Computed properties of FeCo3N (Pm-3m)

The starting structure is a calculated one from the Alexandria database (agm002346596).

Method
The geometry is from PBEsol (VASP, 520 eV cutoff) under symmetry constraints. Single-point runs followed with the hybrid HSE06 (VASP) and r2SCAN+SOC (VASP).

Computing times, on virtual CPUs of a shared Intel Xeon server
Method | k-points | One run
PBEsol (VASP) | 10×10×10 | not given
r2SCAN+SOC (VASP) | 10×10×10 | not given
rMGGAC (VASP) | 10×10×10 | not given
SCAN (GPAW) | 10×10×10 | 2.7 min on 8 CPUs
HSE06 (VASP) | 8×8×8 | not given
HSE12 (VASP) | 6×6×6 | not given
PBEsol+DMFT (w2dynamics) | 14×14×14 | not given
One run is the wall time to compute the 5-atom cell from scratch, at fixed geometry with those k-points, plus any analysis of its bands, orbitals and charges, which differs between methods. HSE06 (VASP) takes its exact exchange from every second k-point along each axis. DMFT's k-points and times are for primitive cells, which can have fewer atoms, and one run covers its bands and all the iterations of its loop.

The orbital moments come from the runs for the magnetic anisotropy, which add spin-orbit coupling to each method's collinear density on a finer k-mesh than the one listed (in the first method, 12×12×12), with the spins along a cube axis. The element is Fe. Such a moment is a mean over its atoms, is positive along an atom's spin, and counts only what lies near the atom, in a way that differs between programs. In tests, PBEsol's were about right for Ni, but 25 to 40% below the measured ones for Fe and Co. HSE06 tends to make a metal's bands too wide and its moments too large, so a GGA is often nearer to measurement. Bulk FeCo3N was computed with parallel spins. At its relaxed geometry under PBEsol, the lower of two antiparallel starts ends about 105 meV per magnetic atom higher, and no other order was tried.

Structure
The crystal is cubic (Pm-3m). Its primitive cell in POSCAR format:
FeCo3N
1.0
2.6058 0 2.6058
2.6058 0 -2.6058
0 3.6852 0
N Fe Co
1 1 3
Direct
0.5 0.5 0.5
0 0 0
0 0.5 0.5
0.5 0 0.5
0.5 0.5 0

Properties
Formation energy (eV/atom): PBEsol gives −0.067
Spin moment per atom (μB): PBEsol gives 1.46, HSE06 gives 1.60, r2SCAN+SOC gives 1.58
Volume per atom (Å³): PBEsol gives 10.01
Orbital moment of the most magnetic element (μB): PBEsol gives 0.078
Bulk modulus (GPa): PBEsol gives 252

It has no band gap in PBEsol, and the states at the Fermi level are mainly Co d and Fe d. It has none in HSE06 either. Dynamical mean-field theory (PBEsol+DMFT in w2dynamics; U = 8.1 eV and J = 0.88 eV on Co d; U = 7.2 eV and J = 0.82 eV on Fe d; a static U of 6 eV on N p) describes the paramagnet at 600 K. Such results depend on U and J, and some true Mott insulators stay metals. The paramagnet is a bad metal, in which d electrons of Fe scatter too strongly to form quasiparticles, so it has no mass enhancement. It has unscreened d moments of up to 2.8 μB.

Stability
At 0 K, PBEsol finds no imaginary vibration at the zone centre.